Relaxed structures: Li4AgF5

Biaxial strain was applied to Li4AgF5 in the (001) plane. Positive strain is tensile. Indices refer to the conventional cell of the ordered crystal (C2/m). The atoms and the rest of the lattice relaxed, so that the only stress is the imposed one.

Li4AgF5 (C2/m), -1.5% biaxial strain in the (001) plane, relaxed in PBEsol (VASP):
{"group": "C2/m", "cell": {"a": 9.416, "b": 2.791, "c": 8.082, "beta": 115.39}, "sites": [["Ag", "2b", 0, 0.5, 0], ["F", "2d", 0, 0.5, 0.5], ["F", "4i", 0.0962, 0, 0.8307], ["F", "4i", 0.2091, 0.5, 0.3321], ["Li", "4i", 0.0999, 0, 0.4042], ["Li", "4i", 0.1783, 0.5, 0.7368]]}

Li4AgF5 (C2/m), -0.75% biaxial strain in the (001) plane, relaxed in PBEsol (VASP):
{"group": "C2/m", "cell": {"a": 9.488, "b": 2.812, "c": 8.042, "beta": 115.69}, "sites": [["Ag", "2b", 0, 0.5, 0], ["F", "2d", 0, 0.5, 0.5], ["F", "4i", 0.0964, 0, 0.8313], ["F", "4i", 0.2094, 0.5, 0.3317], ["Li", "4i", 0.1001, 0, 0.4041], ["Li", "4i", 0.1782, 0.5, 0.7381]]}

Li4AgF5 (C2/m), +0.75% biaxial strain in the (001) plane, relaxed in PBEsol (VASP):
{"group": "C2/m", "cell": {"a": 9.631, "b": 2.854, "c": 7.965, "beta": 116.38}, "sites": [["Ag", "2b", 0, 0.5, 0], ["F", "2d", 0, 0.5, 0.5], ["F", "4i", 0.097, 0, 0.833], ["F", "4i", 0.2098, 0.5, 0.3307], ["Li", "4i", 0.1004, 0, 0.4043], ["Li", "4i", 0.1779, 0.5, 0.7412]]}

Li4AgF5 (C2/m), +1.5% biaxial strain in the (001) plane, relaxed in PBEsol (VASP):
{"group": "C2/m", "cell": {"a": 9.703, "b": 2.876, "c": 7.926, "beta": 116.79}, "sites": [["Ag", "2b", 0, 0.5, 0], ["F", "2d", 0, 0.5, 0.5], ["F", "4i", 0.0975, 0, 0.8342], ["F", "4i", 0.21, 0.5, 0.3302], ["Li", "4i", 0.1005, 0, 0.4044], ["Li", "4i", 0.178, 0.5, 0.7432]]}

Li4AgF5 (C2/m), +1.5% biaxial strain in the (001) plane, other dimensions held, relaxed in PBEsol (VASP):
{"group": "C2/m", "cell": {"a": 9.703, "b": 2.876, "c": 8.028, "beta": 116.24}, "sites": [["Ag", "2b", 0, 0.5, 0], ["F", "2d", 0, 0.5, 0.5], ["F", "4i", 0.0942, 0, 0.8312], ["F", "4i", 0.211, 0.5, 0.3308], ["Li", "4i", 0.1015, 0, 0.4041], ["Li", "4i", 0.1754, 0.5, 0.7391]]}
